Relaxed structures: LiCo2Si

In LiCo2Si, every Co atom was replaced by Fe or Ru. Each began in the structure of LiCo2Si, and the atoms and the lattice relaxed within its symmetry.

LiCo2Si (Fm-3m), relaxed in WC (Quantum ESPRESSO):
{"group": "Fm-3m", "cell": {"a": 5.41}, "sites": [["Co", "8c", 0.25, 0.25, 0.25], ["Li", "4a", 0, 0, 0], ["Si", "4b", 0, 0, 0.5]]}

LiCo2Si (Fm-3m), relaxed in mBEEF (VASP):
{"group": "Fm-3m", "cell": {"a": 5.371}, "sites": [["Co", "8c", 0.25, 0.25, 0.25], ["Li", "4a", 0, 0, 0], ["Si", "4b", 0, 0, 0.5]]}

LiCo2Si (Fm-3m), relaxed in HISS (our DFT code):
{"group": "Fm-3m", "cell": {"a": 5.347}, "sites": [["Co", "8c", 0.25, 0.25, 0.25], ["Li", "4a", 0, 0, 0], ["Si", "4b", 0, 0, 0.5]]}

LiFe2Si (Fm-3m), spin-polarized, relaxed in WC (Quantum ESPRESSO):
{"group": "Fm-3m", "cell": {"a": 5.489}, "sites": [["Fe", "8c", 0.25, 0.25, 0.25], ["Li", "4a", 0, 0, 0], ["Si", "4b", 0, 0, 0.5]]}

LiFe2Si (Fm-3m), spin-polarized, relaxed in r2SCAN (our DFT code) (doubtful):
{"group": "Fm-3m", "cell": {"a": 5.723}, "sites": [["Fe", "8c", 0.25, 0.25, 0.25], ["Li", "4a", 0, 0, 0], ["Si", "4b", 0, 0, 0.5]]}

LiFe2Si (Fm-3m), spin-polarized, relaxed in mBEEF (VASP):
{"group": "Fm-3m", "cell": {"a": 5.467}, "sites": [["Fe", "8c", 0.25, 0.25, 0.25], ["Li", "4a", 0, 0, 0], ["Si", "4b", 0, 0, 0.5]]}

LiFe2Si (Fm-3m), spin-polarized, relaxed in HISS (our DFT code) (doubtful):
{"group": "Fm-3m", "cell": {"a": 5.858}, "sites": [["Fe", "8c", 0.25, 0.25, 0.25], ["Li", "4a", 0, 0, 0], ["Si", "4b", 0, 0, 0.5]]}

LiFe2Si (Fm-3m), spin-polarized, relaxed in HSE06 (our DFT code) (doubtful):
{"group": "Fm-3m", "cell": {"a": 5.845}, "sites": [["Fe", "8c", 0.25, 0.25, 0.25], ["Li", "4a", 0, 0, 0], ["Si", "4b", 0, 0, 0.5]]}

LiRu2Si (Fm-3m), relaxed in PBEsol (VASP):
{"group": "Fm-3m", "cell": {"a": 5.745}, "sites": [["Li", "4a", 0, 0, 0], ["Ru", "8c", 0.25, 0.25, 0.25], ["Si", "4b", 0, 0, 0.5]]}

LiRu2Si (Fm-3m), relaxed in r2SCAN (our DFT code):
{"group": "Fm-3m", "cell": {"a": 5.762}, "sites": [["Li", "4a", 0, 0, 0], ["Ru", "8c", 0.25, 0.25, 0.25], ["Si", "4b", 0, 0, 0.5]]}

LiRu2Si (Fm-3m), relaxed in mBEEF (VASP):
{"group": "Fm-3m", "cell": {"a": 5.72}, "sites": [["Li", "4a", 0, 0, 0], ["Ru", "8c", 0.25, 0.25, 0.25], ["Si", "4b", 0, 0, 0.5]]}

LiRu2Si (Fm-3m), relaxed in HISS (our DFT code):
{"group": "Fm-3m", "cell": {"a": 5.714}, "sites": [["Li", "4a", 0, 0, 0], ["Ru", "8c", 0.25, 0.25, 0.25], ["Si", "4b", 0, 0, 0.5]]}

LiRu2Si (Fm-3m), relaxed in HSE06 (our DFT code):
{"group": "Fm-3m", "cell": {"a": 5.735}, "sites": [["Li", "4a", 0, 0, 0], ["Ru", "8c", 0.25, 0.25, 0.25], ["Si", "4b", 0, 0, 0.5]]}

LiRu2Si (Fm-3m), held on the lattice of LiCo2Si, relaxed in PBEsol (VASP):
{"group": "Fm-3m", "cell": {"a": 5.404}, "sites": [["Li", "4a", 0, 0, 0], ["Ru", "8c", 0.25, 0.25, 0.25], ["Si", "4b", 0, 0, 0.5]]}

LiRu2Si (Fm-3m), held on the lattice of LiCo2Si, relaxed in r2SCAN (our DFT code):
{"group": "Fm-3m", "cell": {"a": 5.409}, "sites": [["Li", "4a", 0, 0, 0], ["Ru", "8c", 0.25, 0.25, 0.25], ["Si", "4b", 0, 0, 0.5]]}

LiRu2Si (Fm-3m), held on the lattice of LiCo2Si, relaxed in mBEEF (VASP):
{"group": "Fm-3m", "cell": {"a": 5.371}, "sites": [["Li", "4a", 0, 0, 0], ["Ru", "8c", 0.25, 0.25, 0.25], ["Si", "4b", 0, 0, 0.5]]}

LiRu2Si (Fm-3m), held on the lattice of LiCo2Si, relaxed in HISS (our DFT code):
{"group": "Fm-3m", "cell": {"a": 5.347}, "sites": [["Li", "4a", 0, 0, 0], ["Ru", "8c", 0.25, 0.25, 0.25], ["Si", "4b", 0, 0, 0.5]]}

LiRu2Si (Fm-3m), held on the lattice of LiCo2Si, relaxed in HSE06 (our DFT code):
{"group": "Fm-3m", "cell": {"a": 5.381}, "sites": [["Li", "4a", 0, 0, 0], ["Ru", "8c", 0.25, 0.25, 0.25], ["Si", "4b", 0, 0, 0.5]]}
